Relaxed structures: HfPdSi

In HfPdSi at 10 GPa, every Si atom was replaced by Ti, Ni or Pb. Each began in the structure of HfPdSi, and the atoms and the lattice relaxed at 10 GPa within its symmetry.

HfPdTi (Pnma), at 10 GPa, relaxed in PBE (VASP):
{"group": "Pnma", "cell": {"a": 6.195, "b": 4.351, "c": 7.706}, "sites": [["Hf", "4c", 0.0095, 0.75, 0.1898], ["Pd", "4c", 0.2393, 0.25, 0.4028], ["Ti", "4c", 0.1656, 0.75, 0.577]]}

HfPdNi (Pnma), at 10 GPa, relaxed in PBE (VASP):
{"group": "Pnma", "cell": {"a": 6.31, "b": 3.562, "c": 8.007}, "sites": [["Hf", "4c", 0.049, 0.25, 0.8164], ["Ni", "4c", 0.2387, 0.25, 0.1245], ["Pd", "4c", 0.1428, 0.25, 0.4292]]}

HfPdPb (Cmcm), at 10 GPa, relaxed in PBE (VASP):
{"group": "Cmcm", "cell": {"a": 4.689, "b": 8.123, "c": 5.941}, "sites": [["Hf", "4b", 0, 0.5, 0], ["Pb", "4c", 0, 0.1666, 0.75], ["Pd", "4c", 0, 0.1667, 0.25]]}
